Computed properties of In4NP2Bi (Pmm2)

In4NP2Bi was built from Ga4NP2Sb (Pmm2; itself made from GaP by substitution) by replacing Sb by Bi, then replacing Ga by In.

We optimised the atoms and lattice with plane-wave r2SCAN in our DFT code, keeping the symmetry. For comparison we relaxed it with the hybrid HSE06 (our DFT code), PBEsol (our DFT code) and the machine-learned potential PET-OMAD-S.

Computing times, on virtual CPUs of a shared AMD EPYC server
Method | k-points | One run
r2SCAN (our DFT code) | 6×6×2 | 59 s on 1 CPU
PBEsol (our DFT code) | 6×6×2 | 45 s on 1 CPU
r2SCAN+rVV10 (VASP) | 6×6×2 | not given
sX-LDA (VASP) | 4×3×1 | not given
HSE06 (our DFT code) | 6×6×2 | 84 s on 2 CPUs
PET-OMAD-S | n/a | under 1 s on 1 CPU
One run is the wall time to compute the 8-atom cell from scratch, at fixed geometry with those k-points, plus any analysis of its bands, orbitals and charges, which differs between methods.

The formation energy's elemental references include orthorhombic P.

Formation energy (eV/atom): r2SCAN gives −0.043, HSE06 gives 0.037, PBEsol gives 0.068, PET-OMAD-S gives 0.053
Volume per atom (Å³): r2SCAN gives 25.49, HSE06 gives 25.30, PBEsol gives 25.12, PET-OMAD-S gives 25.02
Bulk modulus (GPa): HSE06 gives 66, PBEsol gives 63, PET-OMAD-S gives 64
Shear modulus (GPa): HSE06 gives 23, PBEsol gives 18, PET-OMAD-S gives 18
Debye temperature from elasticity (K): HSE06 gives 220, PBEsol gives 193, PET-OMAD-S gives 198
Highest TO phonon at Γ (cm⁻¹): r2SCAN gives 393, HSE06 gives 400, PBEsol gives 410, PET-OMAD-S gives 394

It has no band gap in r2SCAN. It has none in HSE06 either.

At 0 K, r2SCAN finds no imaginary vibration at the zone centre.

The crystal is orthorhombic, Pmm2 (No. 25), with a = 4.010 Å, b = 4.120 Å, c = 12.341 Å. Its sites are N 1b (0, 1/2, 0.1446); P 1c (1/2, 0, 0.3549), 1b (0, 1/2, 0.6025); In 1a (0, 0, 0.0682), 1d (1/2, 1/2, 0.2322), 1a (0, 0, 0.4789), 1d (1/2, 1/2, 0.7276); Bi 1c (1/2, 0, 0.8911).